Relaxed structures: SrCa2MgPb2

The amount of Ga in SrCa2MgPb2 was varied, by putting it in place of one Pb atom (7-fold site) in cells of 24 and 12 atoms. In each cell the atoms and the lattice relaxed.

Ga substituting for Pb (7-fold site) in SrCa2MgPb2 (Pmn21), 12.5% Ga, relaxed in PBE (VASP):
24
Lattice="-4.9999 8.1824 -0.011 -4.9999 -8.1824 0.011 4.9999 -0.0134 10.0215" pbc="T T T"
Ca -5.128 -4.326 1.124
Mg -7.5 -1.631 1.05
Mg -2.5 -1.538 1.104
Pb -4.993 0.206 1.12
Pb -0.007 0.206 1.12
Ca -4.871 3.856 1.113
Sr -2.5 -6.38 3.151
Sr -2.5 1.745 3.21
Ca -5.027 -1.256 4.105
Ca 0.027 -1.256 4.105
Pb -5.013 3.828 4.347
Pb -4.987 -4.354 4.358
Pb -2.5 -0.239 6.131
Ca -2.5 4.333 6.149
Ca -2.5 -3.916 6.244
Pb 2.5 -0.202 6.16
Mg -4.995 1.548 6.156
Mg -0.005 1.548 6.156
Sr -0.019 -1.788 8.19
Sr 0.019 6.394 8.179
Ca -2.5 1.192 9.127
Ca 2.5 1.366 9.125
Ga -2.5 -3.786 9.345
Pb -2.5 4.29 9.388

Ga substituting for Pb (7-fold site) in SrCa2MgPb2 (Pmn21), 25% Ga, spin-polarized, relaxed in PBE (VASP):
12
Lattice="5.0004 0 0 0 8.0179 -0.0279 0 -0.0339 10.0147" pbc="T T T"
Pb 0 0.163 1.098
Ca 0 3.804 1.051
Mg 2.5 6.402 1.067
Sr 2.5 1.751 3.147
Ca 0 6.819 4.084
Pb 0 3.736 4.322
Pb 2.5 7.807 6.122
Mg 0 1.547 6.242
Ca 2.5 4.152 6.204
Sr 0 6.214 8.125
Ca 2.5 1.252 9.13
Ga 2.5 4.259 9.329
